Relaxed structures: RuCo2Si6

In RuCo2Si6, every Ru atom was replaced by V, Pd or Ir. Each began in the structure of RuCo2Si6, and the atoms and the lattice relaxed within its symmetry.

VCo2Si6 (P-3m1), relaxed in PBEsol (VASP):
{"group": "P-3m1", "cell": {"a": 3.623, "c": 10.561}, "sites": [["Co", "2d", "1/3", "2/3", 0.6535], ["Si", "2c", 0, 0, 0.2585], ["Si", "2d", "1/3", "2/3", 0.4333], ["Si", "2d", "1/3", "2/3", 0.8668], ["V", "1a", 0, 0, 0]]}
